MnSn4Se5 (I4)

MnSn4Se5 was derived from MnSn4Te5 (I4) by replacing Te by Se.

How was it computed?
Structure relaxed by r2SCAN in the program VASP. Also run on that structure: the hybrid HSE06 (VASP). Relaxed separately: PBEsol (VASP) and the machine-learned potential MACE-MPA-0.

Computing times, on virtual CPUs of a shared Intel Xeon server
Method | k-points | One run
r2SCAN (VASP) | 5×5×5 | not given
r2SCAN (GPAW) | 5×5×5 | 11 min on 8 CPUs
PBEsol (VASP) | 5×5×5 | not given
OFR2 (VASP) | 5×5×5 | not given
HSE06 (VASP) | 3×3×3 | not given
MACE-MPA-0 | n/a | under 1 s on 1 CPU
PBEsol+DMFT (w2dynamics) | 6×6×6 | not given
One run is the wall time to compute the 10-atom cell from scratch, at fixed geometry with those k-points, plus any analysis of its bands, orbitals and charges, which differs between methods. DMFT's k-points and times are for primitive cells, which can have fewer atoms, and one run covers its bands and all the iterations of its loop.

The formation energy's elemental references include antiferromagnetic fcc Mn. The spins were started parallel, and another order may lie lower.

What does the calculation predict?
Property | r2SCAN | HSE06 | PBEsol | MACE-MPA-0
Band gap (eV) | 0.47 | 0.65 | 0.00 | n/a
Formation energy (eV/atom) | −0.490 | n/a | −0.389 | −0.414
Spin moment per atom (μB) | 0.50 | 0.50 | 0.50 | n/a
Volume per atom (Å³) | 26.51 | n/a | 25.06 | 26.33
Bulk modulus (GPa) | n/a | n/a | n/a | 42
Harmonic-mean electron mass (m_e) | 0.238 | n/a | n/a | n/a

In r2SCAN the valence edge is mainly Se p and Sn s; the conduction edge is mainly Sn p. Dynamical mean-field theory (PBEsol+DMFT in w2dynamics; U = 6 eV and J = 0.76 eV on Mn d; a static U of 3 eV on Se p) describes the paramagnet at 600 K. Such results depend on U and J, and a gap is typically 0.6 eV off. The paramagnet is an insulator, whose states are 4% Mn d just below the gap and 1% just above. It has a gap of about 0.7 eV and unscreened d moments of up to 4.8 μB.

What is known of its stability?
At 0 K, MACE-MPA-0 finds no imaginary vibration in a supercell of 80 atoms.

Where are the atoms?
data_MnSn4Se5
_symmetry_space_group_name_H-M 'I4'
_symmetry_Int_Tables_number 79
_cell_length_a 9.37
_cell_length_b 9.37
_cell_length_c 6.038
_cell_angle_alpha 90
_cell_angle_beta 90
_cell_angle_gamma 90
loop_
_atom_site_label
_atom_site_fract_x
_atom_site_fract_y
_atom_site_fract_z
Mn1 0 0 0.0057
Sn1 0.3936 0.2047 0.0235
Se1 0 0 0.5634
Se2 0.0983 0.2723 0.0527

Mn has 6 Se at 2.67 to 3.37 Å; Sn has 6 Se at 2.84 to 3.29 Å.